Computed properties of AlWN2 (P-6m2)

This crystal was derived from VWN2 (P-6m2; itself made from WN by substitution) by replacing V by Al.

Method
The geometry is from r2SCAN (VASP, 520 eV cutoff) under symmetry constraints. Values from PBEsol (VASP) and the machine-learned potential PET-OMAD-S follow a separate relaxation.

Computing times, on virtual CPUs of a shared AMD EPYC server
Method | k-points | One run
r2SCAN (VASP) | 13×13×2 | not given
r2SCAN (GPAW) | 13×13×2 | 3.4 min on 8 CPUs
PBEsol (VASP) | 13×13×2 | not given
rSCAN (VASP) | 13×13×2 | not given
PET-OMAD-S | n/a | under 1 s on 1 CPU
One run is the wall time to compute the 12-atom cell from scratch, at fixed geometry with those k-points, plus any analysis of its bands, orbitals and charges, which differs between methods.

A machine-learned potential finds that this structure, once disturbed, distorts and gains at least 246 meV per atom. The density of states is a broadened average over interpolated bands, and can be 20% or more from the value at the Fermi level itself.

Structure
The crystal is hexagonal (P-6m2). Its primitive cell in JSON:
{"lattice_angstrom": [[2.8333, 0.0, 0.0], [-1.4166, 2.4537, 0.0], [0.0, 0.0, 16.4861]], "species": ["N", "N", "N", "N", "N", "N", "Al", "Al", "Al", "W", "W", "W"], "fractional": [[0.6667, 0.3333, 0.9208], [0.6667, 0.3333, 0.0792], [0.6667, 0.3333, 0.2366], [0.6667, 0.3333, 0.412], [0.6667, 0.3333, 0.588], [0.6667, 0.3333, 0.7634], [0.0, 0.0, 0.0], [0.0, 0.0, 0.154], [0.0, 0.0, 0.846], [0.0, 0.0, 0.324], [0.0, 0.0, 0.5], [0.0, 0.0, 0.676]]}

Properties
Method | Formation energy (eV/atom) | Volume per atom (Å³) | Density of states within 0.4 eV of E_F (states/eV per atom)
r2SCAN | −0.489 | 9.55 | 0.34
PBEsol | −0.550 | 9.52 | 0.34
PET-OMAD-S | −0.571 | 9.49 | n/a

It has no band gap in r2SCAN, and the states at the Fermi level are mainly W d. In GPAW, r2SCAN gives a formation energy of −0.443 eV/atom.

Stability
At 0 K, PET-OMAD-S finds it unstable, with imaginary vibration at the zone centre (down to 131i cm⁻¹).